Relaxed structures: CdHgSeTe

The amount of Li in CdHgSeTe was varied, by putting it in place of one Cd atom in cells of 28 and 16 atoms. In each cell the atoms and the lattice relaxed.

CdHgSeTe (R3m), relaxed in SOGGA (VASP):
{"group": "R3m", "cell": {"a": 4.453, "c": 21.762}, "sites": [["Cd", "3a", 0, 0, 0.9951], ["Hg", "3a", 0, 0, 0.5045], ["Se", "3a", 0, 0, 0.8747], ["Te", "3a", 0, 0, 0.3757]]}

Li substituting for Cd in CdHgSeTe (R3m), 14.3% Li, relaxed in r2SCAN (our DFT code):
{"group": "R3", "cell": {"a": 11.803, "c": 22.084}, "sites": [["Cd", "9b", 0.0491, 0.8058, 0.948], ["Cd", "9b", 0.1461, 0.4249, 0.2812], ["Hg", "3a", 0, 0, 0.7923], ["Hg", "9b", 0.0476, 0.8067, 0.4538], ["Hg", "9b", 0.1438, 0.4353, 0.7901], ["Li", "3a", 0, 0, 0.2751], ["Se", "3a", 0, 0, 0.1633], ["Se", "9b", 0.0499, 0.8098, 0.8281], ["Se", "9b", 0.1438, 0.4299, 0.1616], ["Te", "3a", 0, 0, 0.6633], ["Te", "9b", 0.0445, 0.8198, 0.3275], ["Te", "9b", 0.1427, 0.4271, 0.6617]]}

Li substituting for Cd in CdHgSeTe (R3m), 14.3% Li, relaxed in PBEsol (our DFT code):
{"group": "R3", "cell": {"a": 11.681, "c": 21.905}, "sites": [["Cd", "9b", 0.0495, 0.8053, 0.9481], ["Cd", "9b", 0.1465, 0.424, 0.2814], ["Hg", "3a", 0, 0, 0.792], ["Hg", "9b", 0.0474, 0.8076, 0.4547], ["Hg", "9b", 0.1441, 0.4336, 0.7898], ["Li", "3a", 0, 0, 0.2734], ["Se", "3a", 0, 0, 0.162], ["Se", "9b", 0.0494, 0.8095, 0.8281], ["Se", "9b", 0.1433, 0.4292, 0.1616], ["Te", "3a", 0, 0, 0.6632], ["Te", "9b", 0.0438, 0.8214, 0.328], ["Te", "9b", 0.1426, 0.4267, 0.6615]]}

Li substituting for Cd in CdHgSeTe (R3m), 14.3% Li, relaxed in SOGGA (VASP):
{"group": "R3", "cell": {"a": 11.64, "c": 21.862}, "sites": [["Cd", "9b", 0.0566, 0.243, 0.5281], ["Cd", "9b", 0.1387, 0.7168, 0.8614], ["Hg", "3a", 0, 0, 0.3508], ["Hg", "9b", 0.0436, 0.2332, 0.02], ["Hg", "9b", 0.1407, 0.7139, 0.3547], ["Li", "3a", 0, 0, 0.8701], ["Se", "3a", 0, 0, 0.9813], ["Se", "9b", 0.0474, 0.2375, 0.6478], ["Se", "9b", 0.1428, 0.7162, 0.9815], ["Te", "3a", 0, 0, 0.4794], ["Te", "9b", 0.0497, 0.2403, 0.1481], ["Te", "9b", 0.1556, 0.7101, 0.4812]]}

Li substituting for Cd in CdHgSeTe (R3m), 25% Li, relaxed in r2SCAN (our DFT code):
{"group": "R3m", "cell": {"a": 8.868, "c": 22.058}, "sites": [["Cd", "9b", 0.1701, 0.3402, 0.3299], ["Hg", "3a", 0, 0, 0.5074], ["Hg", "9b", 0.0093, 0.5047, 0.5013], ["Li", "3a", 0, 0, 0.989], ["Se", "3a", 0, 0, 0.8775], ["Se", "9b", 0.003, 0.5015, 0.8764], ["Te", "3a", 0, 0, 0.378], ["Te", "9b", 0.1753, 0.3505, 0.7083]]}

Li substituting for Cd in CdHgSeTe (R3m), 25% Li, relaxed in PBEsol (our DFT code):
{"group": "R3m", "cell": {"a": 8.777, "c": 21.859}, "sites": [["Cd", "9b", 0.171, 0.342, 0.8307], ["Hg", "3a", 0, 0, 0.0066], ["Hg", "9b", 0.0061, 0.503, 0.0019], ["Li", "3a", 0, 0, 0.4867], ["Se", "3a", 0, 0, 0.3754], ["Se", "9b", 0.0024, 0.5012, 0.3769], ["Te", "3a", 0, 0, 0.8777], ["Te", "9b", 0.177, 0.354, 0.2084]]}

Li substituting for Cd in CdHgSeTe (R3m), 25% Li, relaxed in SOGGA (VASP):
{"group": "R3m", "cell": {"a": 8.732, "c": 21.871}, "sites": [["Cd", "9b", 0.1712, 0.3424, 0.3308], ["Hg", "3a", 0, 0, 0.5067], ["Hg", "9b", 0.0051, 0.5025, 0.5017], ["Li", "3a", 0, 0, 0.9853], ["Se", "3a", 0, 0, 0.8746], ["Se", "9b", 0.0026, 0.5013, 0.8772], ["Te", "3a", 0, 0, 0.3783], ["Te", "9b", 0.178, 0.356, 0.7087]]}
